Relaxed structures: Bi4Sb2SeTe8

One point defect at a time was put into Bi4Sb2SeTe8: Te vacancy (site 2 of 8); Sb interstitial. The perfect cell has 45 atoms. Its lattice was held, and the atoms relaxed.

A neutral Te vacancy (site 2 of 8) in Bi4Sb2SeTe8 (P3m1), 45-atom cell, relaxed in r2SCAN+D3(BJ):
{"group": "P31m", "cell": {"a": 7.501, "c": 30.913}, "sites": [["Bi", "1a", 0, 0, 0.3944], ["Bi", "1a", 0, 0, 0.6048], ["Bi", "2b", "1/3", "2/3", 0.3945], ["Bi", "2b", "1/3", "2/3", 0.6048], ["Bi", "3c", 0, 0.646, 0.9336], ["Bi", "3c", 0, 0.666, 0.7386], ["Sb", "3c", 0, 0.2731, 0.062], ["Sb", "3c", 0, 0.3314, 0.2644], ["Se", "3c", 0, 0.3462, 0.8858], ["Te", "1a", 0, 0, 0.2103], ["Te", "1a", 0, 0, 0.7954], ["Te", "2b", "1/3", "2/3", 0.2105], ["Te", "2b", "1/3", "2/3", 0.7943], ["Te", "2b", "1/3", "2/3", 0.9979], ["Te", "3c", 0, 0.3335, 0.4508], ["Te", "3c", 0, 0.3339, 0.6713], ["Te", "3c", 0, 0.663, 0.1156], ["Te", "3c", 0, 0.667, 0.3272], ["Te", "3c", 0, 0.667, 0.5484]]}

A neutral Te vacancy (site 2 of 8) in Bi4Sb2SeTe8 (P3m1), 45-atom cell, relaxed in rVV10:
{"group": "P31m", "cell": {"a": 7.677, "c": 30.612}, "sites": [["Bi", "1a", 0, 0, 0.3963], ["Bi", "1a", 0, 0, 0.604], ["Bi", "2b", "1/3", "2/3", 0.3965], ["Bi", "2b", "1/3", "2/3", 0.6038], ["Bi", "3c", 0, 0.3343, 0.2593], ["Bi", "3c", 0, 0.353, 0.068], ["Sb", "3c", 0, 0.6688, 0.7375], ["Sb", "3c", 0, 0.719, 0.9372], ["Se", "3c", 0, 0.66, 0.1168], ["Te", "1a", 0, 0, 0.2012], ["Te", "1a", 0, 0, 0.7938], ["Te", "2b", "1/3", "2/3", 0.002], ["Te", "2b", "1/3", "2/3", 0.2022], ["Te", "2b", "1/3", "2/3", 0.7929], ["Te", "3c", 0, 0.3329, 0.6729], ["Te", "3c", 0, 0.3329, 0.4544], ["Te", "3c", 0, 0.3383, 0.8822], ["Te", "3c", 0, 0.6664, 0.3284], ["Te", "3c", 0, 0.6664, 0.5462]]}

A neutral Sb interstitial in Bi4Sb2SeTe8 (P3m1), 45-atom cell, relaxed in r2SCAN+D3(BJ):
{"group": "P31m", "cell": {"a": 7.501, "c": 30.913}, "sites": [["Bi", "1a", 0, 0, 0.3799], ["Bi", "1a", 0, 0, 0.6189], ["Bi", "2b", "1/3", "2/3", 0.3813], ["Bi", "2b", "1/3", "2/3", 0.6165], ["Bi", "3c", 0, 0.6658, 0.9336], ["Bi", "3c", 0, 0.6674, 0.7495], ["Sb", "1a", 0, 0, 0.498], ["Sb", "3c", 0, 0.332, 0.2541], ["Sb", "3c", 0, 0.3328, 0.0617], ["Se", "3c", 0, 0.3327, 0.8868], ["Te", "1a", 0, 0, 0.2017], ["Te", "1a", 0, 0, 0.8045], ["Te", "1a", 0, 0, 0.999], ["Te", "2b", "1/3", "2/3", 0.2006], ["Te", "2b", "1/3", "2/3", 0.8051], ["Te", "2b", "1/3", "2/3", 0.9988], ["Te", "3c", 0, 0.333, 0.6813], ["Te", "3c", 0, 0.3331, 0.4404], ["Te", "3c", 0, 0.6666, 0.5584], ["Te", "3c", 0, 0.6667, 0.1152], ["Te", "3c", 0, 0.6678, 0.3169]]}

A neutral Sb interstitial in Bi4Sb2SeTe8 (P3m1), 45-atom cell, relaxed in rVV10:
{"group": "P31m", "cell": {"a": 7.677, "c": 30.612}, "sites": [["Bi", "1a", 0, 0, 0.3807], ["Bi", "1a", 0, 0, 0.6201], ["Bi", "2b", "1/3", "2/3", 0.3843], ["Bi", "2b", "1/3", "2/3", 0.6174], ["Bi", "3c", 0, 0.3325, 0.2488], ["Bi", "3c", 0, 0.3345, 0.0679], ["Sb", "1a", 0, 0, 0.5014], ["Sb", "3c", 0, 0.6671, 0.9375], ["Sb", "3c", 0, 0.6673, 0.7474], ["Se", "3c", 0, 0.6675, 0.1161], ["Te", "1a", 0, 0, 0.0018], ["Te", "1a", 0, 0, 0.1929], ["Te", "1a", 0, 0, 0.8007], ["Te", "2b", "1/3", "2/3", 0.0019], ["Te", "2b", "1/3", "2/3", 0.1927], ["Te", "2b", "1/3", "2/3", 0.8012], ["Te", "3c", 0, 0.3325, 0.682], ["Te", "3c", 0, 0.3335, 0.8829], ["Te", "3c", 0, 0.3377, 0.4434], ["Te", "3c", 0, 0.6621, 0.5573], ["Te", "3c", 0, 0.6665, 0.3191]]}
